Monoclinic In2Cu5Ir5 from first principles

In2Cu5Ir5 was modelled from AgCu5 (P-3m1) by replacing Ag by In, then making a 1 + 1 superlattice of Cu and Ir (11-20) planes ({110} on the underlying cubic axes).

Method
VASP relaxed the cell in r2SCAN, with PBE PAW potentials (Cu, In_d, Ir), a 500 eV cutoff, Gaussian smearing of 0.1 eV. A copy was also relaxed with the machine-learned potential MACE-MPA-0.

Computing times, on virtual CPUs of a shared Intel Xeon server
Method | k-points | One run
r2SCAN (VASP) | 12×7×3 | not given
r2SCAN (GPAW) | 12×7×3 | 12 min on 8 CPUs
MS-PBEl (VASP) | 12×7×3 | not given
MACE-MPA-0 | n/a | under 1 s on 1 CPU
One run is the wall time to compute the 12-atom cell from scratch, at fixed geometry with those k-points, plus any analysis of its bands, orbitals and charges, which differs between methods.

The density of states is a broadened average over interpolated bands, and can be 20% or more from the value at the Fermi level itself.

Structure
The crystal is monoclinic (P2/m). Its primitive cell in POSCAR format:
In2Cu5Ir5
1.0
0 0 -2.8194
0.0161 -4.7844 0
-12.8442 0.0435 0
Ir Cu In
5 5 2
Direct
0 0 0
0 0.3255 0.1589
0 0.6745 0.8411
0 0.347 0.6749
0 0.653 0.3251
0.5 0.5 0
0.5 0.8174 0.1597
0.5 0.1826 0.8403
0.5 0.857 0.6842
0.5 0.143 0.3158
0 0 0.5
0.5 0.5 0.5

Properties
Formation energy (eV/atom): r2SCAN gives 0.322, MACE-MPA-0 gives 0.322
Volume per atom (Å³): r2SCAN gives 14.44, MACE-MPA-0 gives 14.72
Bulk modulus (GPa): MACE-MPA-0 gives 163
Density of states within 0.4 eV of E_F (states/eV per atom): r2SCAN gives 1.05

It has no band gap in r2SCAN, and the states at the Fermi level are mainly Ir d and Cu d.

Stability
At 0 K, MACE-MPA-0 finds it unstable, with imaginary vibration at the zone centre (down to 26i cm⁻¹). In r2SCAN it is unstable against its elements.